Tetragonal PrMg2Al2 from first principles

PrMg2Al2 was modelled from PrAu2Al2 (P4/nmm) by replacing Au by Mg.

The geometry is from PBEsol (VASP, 520 eV cutoff) under symmetry constraints. Values from the machine-learned potential SevenNet-0 follow a separate relaxation.

Computing times, on virtual CPUs of a shared server
Method | k-points | One run
PBEsol (VASP) | 8×8×3 | 4 min on 6 CPUs
SevenNet-0 | n/a | under 1 s on 1 CPU
One run is the wall time to compute the 10-atom cell from scratch, at fixed geometry with those k-points, plus any analysis of its bands, orbitals and charges, which differs between methods.

The density of states is a broadened average over interpolated bands, and can be 20% or more from the value at the Fermi level itself. In a related crystal, the density of states at E_F still moved on a denser k-mesh. PBEsol: Without U the 4f levels lie too near the Fermi level. The spins were started parallel, and another order may lie lower.

Property | Method and value
Formation energy (eV/atom) | PBEsol gives −0.078, SevenNet-0 gives −0.185
Spin moment per atom (μB) | PBEsol gives 0.48
Volume per atom (Å³) | PBEsol gives 22.94, SevenNet-0 gives 23.53
Density of states at E_F (states/eV per atom) | PBEsol gives 2.17

It has no band gap in PBEsol, and the states at the Fermi level are mainly Pr f. All-electron PBEsol in the program FLEUR disagrees on the density of states at E_F, giving 3.26 states/eV per atom.

At 0 K, SevenNet-0 finds a vibration that is very soft or unstable.

The crystal is tetragonal (P4/nmm). Its primitive cell in JSON:
{"lattice_angstrom": [[0.0, -3.0685, 3.0685], [0.0, 3.0685, 3.0685], [-12.1805, 0.0, 0.0]], "species": ["Al", "Al", "Al", "Al", "Pr", "Pr", "Mg", "Mg", "Mg", "Mg"], "fractional": [[0.0, 0.0, 0.5], [0.5, 0.5, 0.5], [0.0, 0.5, 0.8526], [0.5, 0.0, 0.1474], [0.0, 0.5, 0.2572], [0.5, 0.0, 0.7428], [0.0, 0.0, 0.0], [0.5, 0.5, 0.0], [0.0, 0.5, 0.6375], [0.5, 0.0, 0.3625]]}